Tetragonal Ag2HgSbTe4 from first principles

This crystal was built from Ag2CuSbTe4 (I-42m) by replacing Cu by Hg.

The geometry is from r2SCAN (VASP, 520 eV cutoff) under symmetry constraints. Values from PBEsol (VASP), the machine-learned potential MACE-MPA-0 and BEEF-vdW (VASP) follow a separate relaxation.

Computing times, on virtual CPUs of a shared Intel Xeon server
Method | k-points | One run
r2SCAN (VASP) | 8×8×8 | not given
r2SCAN (GPAW) | 8×8×8 | 8.4 min on 8 CPUs
PBEsol (VASP) | 8×8×8 | not given
BEEF-vdW (VASP) | 8×8×8 | not given
HSE06 (VASP) | 8×8×8 | not given
MACE-MPA-0 | n/a | under 1 s on 1 CPU
One run is the wall time to compute the 8-atom cell from scratch, at fixed geometry with those k-points, plus any analysis of its bands, orbitals and charges, which differs between methods. HSE06 (VASP) takes its exact exchange from every second k-point along each axis.

BEEF-vdW is a GGA with nonlocal correlation for dispersion forces, fitted with surface chemistry in mind. The density of states is a broadened average over interpolated bands, and can be 20% or more from the value at the Fermi level itself.

data_Ag2HgSbTe4
_symmetry_space_group_name_H-M 'I-42m'
_symmetry_Int_Tables_number 121
_cell_length_a 6.569
_cell_length_b 6.569
_cell_length_c 12.88
_cell_angle_alpha 90
_cell_angle_beta 90
_cell_angle_gamma 90
loop_
_atom_site_label
_atom_site_fract_x
_atom_site_fract_y
_atom_site_fract_z
Hg1 0 0 0
Ag1 0 0.5 0.25
Sb1 0 0 0.5
Te1 0.252 0.252 0.3679

Property | Method and value
Formation energy (eV/atom) | r2SCAN gives −0.059, PBEsol gives 0.010, MACE-MPA-0 gives −0.090, BEEF-vdW gives −0.012
Volume per atom (Å³) | r2SCAN gives 34.74, PBEsol gives 33.56, MACE-MPA-0 gives 36.16, BEEF-vdW gives 36.95
Bulk modulus (GPa) | MACE-MPA-0 gives 34
Density of states at E_F (states/eV per atom) | r2SCAN gives 0.42, PBEsol gives 0.44, BEEF-vdW gives 0.46

It has no band gap in r2SCAN, and the states at the Fermi level are mainly Te p. It has none in HSE06 either.

At 0 K, MACE-MPA-0 finds no imaginary vibration in a supercell of 64 atoms.